Crystal record: TlNi3O6 (C2/m)

The starting structure is a calculated one, made by putting other elements into a structure from the Materials Project or the Crystallography Open Database and relaxing it with the learned potential PET-OMat.

Method
The geometry is from PBEsol (420 eV cutoff) under symmetry constraints. Single-point runs followed with the hybrid HSE06. Values from r2SCAN follow a separate relaxation.

Computing times, on virtual CPUs of a shared Intel Xeon server
Method | k-points | One run
PBEsol | 7×7×5 | 2.4 min on 1 CPU
r2SCAN | 7×7×5 | 72 s on 1 CPU
HSE06 | 7×7×5 | 3.7 min on 4 CPUs
PBEsol+DMFT (w2dynamics) | 8×8×6 | not given
One run is the wall time to compute the 10-atom cell from scratch, at fixed geometry with those k-points, plus any analysis of its bands, orbitals and charges, which differs between methods. DMFT's k-points and times are for primitive cells, which can have fewer atoms, and one run covers its bands and all the iterations of its loop.

The properties listed below are for a state with no moment on Ni. HSE06 tends to make a metal's bands too wide and its moments too large, so a GGA is often nearer to measurement. The density of states is a broadened average over interpolated bands, and can be 20% or more from the value at the Fermi level itself.

Structure
The crystal is monoclinic (C2/m). Its primitive cell in POSCAR format:
TlNi3O6
1.0
2.4355 -4.2229 -0.0489
2.4355 4.2229 -0.0489
-1.5046 0 6.3681
O Ni Tl
6 3 1
Direct
0.2179 0.2179 0.6513
0.7821 0.7821 0.3487
0.8838 0.5501 0.6504
0.1162 0.4499 0.3496
0.4499 0.1162 0.3496
0.5501 0.8838 0.6504
0.5 0.5 0.5
0.8336 0.1664 0.5
0.1664 0.8336 0.5
0 0 0

Properties
Formation energy (eV/atom): PBEsol gives −0.828, r2SCAN gives −0.955
Volume per atom (Å³): PBEsol gives 13.04, r2SCAN gives 13.29
Bulk modulus (GPa): PBEsol gives 64, r2SCAN gives 69
Density of states at E_F (states/eV per atom): PBEsol gives 0.71, HSE06 gives 0.47, r2SCAN gives 0.74

It has no band gap in PBEsol, and the states at the Fermi level are mainly Ni d and O p. It has none in HSE06 either. The machine-learned potential PET-OMat-S has no result, as it relaxes the parent to another structure. Dynamical mean-field theory (PBEsol+DMFT in w2dynamics; U = 8.9 eV and J = 0.93 eV on Ni d; a static U of 8 eV on O p) describes the paramagnet at 600 K. Such results depend on U and J, and some true Mott insulators stay metals. The paramagnet is a Fermi liquid. It has a mass enhancement of 1.5 and no large unscreened d moment.

Stability
At 0 K, PBEsol finds no imaginary vibration at the zone centre.